Relaxed structures: V2O3

A uniaxial stress strained V2O3 along [0001]. Positive strain is tensile. The atoms and the rest of the lattice relaxed, so that the only stress is the imposed one.

V2O3 (R-3c), +0.8% uniaxial strain along [0001], spin-polarized, relaxed in r2SCAN:
{"group": "R-3c", "cell": {"a": 4.959, "c": 14.125}, "sites": [["O", "18e", 0, 0.312, 0.75], ["V", "12c", 0, 0, 0.153]]}

V2O3 (R-3c), +0.8% uniaxial strain along [0001], spin-polarized, relaxed in PBEsol (doubtful):
{"group": "R-3c", "cell": {"a": 4.76, "c": 14.343}, "sites": [["O", "18e", 0, 0.3257, 0.75], ["V", "12c", 0, 0, 0.1605]]}

V2O3 (R-3c), +0.8% uniaxial strain along [0001], spin-polarized, relaxed in HSE06:
{"group": "R-3c", "cell": {"a": 5.019, "c": 13.945}, "sites": [["O", "18e", 0, 0.3041, 0.75], ["V", "12c", 0, 0, 0.1496]]}

V2O3 (R-3c), +1.6% uniaxial strain along [0001], spin-polarized, relaxed in r2SCAN:
{"group": "R-3c", "cell": {"a": 4.945, "c": 14.237}, "sites": [["O", "18e", 0, 0.3123, 0.75], ["V", "12c", 0, 0, 0.1533]]}

V2O3 (R-3c), +1.6% uniaxial strain along [0001], spin-polarized, relaxed in PBEsol (doubtful):
{"group": "R-3c", "cell": {"a": 4.745, "c": 14.457}, "sites": [["O", "18e", 0, 0.3256, 0.75], ["V", "12c", 0, 0, 0.1606]]}

V2O3 (R-3c), +1.6% uniaxial strain along [0001], spin-polarized, relaxed in HSE06:
{"group": "R-3c", "cell": {"a": 5.007, "c": 14.055}, "sites": [["O", "18e", 0, 0.3046, 0.75], ["V", "12c", 0, 0, 0.15]]}

V2O3 (R-3c), +2.4% uniaxial strain along [0001], spin-polarized, relaxed in r2SCAN:
{"group": "R-3c", "cell": {"a": 4.931, "c": 14.349}, "sites": [["O", "18e", 0, 0.3126, 0.75], ["V", "12c", 0, 0, 0.1537]]}

V2O3 (R-3c), +2.4% uniaxial strain along [0001], spin-polarized, relaxed in HSE06:
{"group": "R-3c", "cell": {"a": 4.995, "c": 14.166}, "sites": [["O", "18e", 0, 0.305, 0.75], ["V", "12c", 0, 0, 0.1504]]}

V2O3 (R-3c), +2.4% uniaxial strain along [0001], other dimensions held, spin-polarized, relaxed in r2SCAN:
{"group": "R-3c", "cell": {"a": 4.973, "c": 14.349}, "sites": [["O", "18e", 0, 0.3116, 0.75], ["V", "12c", 0, 0, 0.1533]]}

V2O3 (R-3c), +2.4% uniaxial strain along [0001], other dimensions held, spin-polarized, relaxed in HSE06:
{"group": "R-3c", "cell": {"a": 5.031, "c": 14.166}, "sites": [["O", "18e", 0, 0.3044, 0.75], ["V", "12c", 0, 0, 0.1501]]}
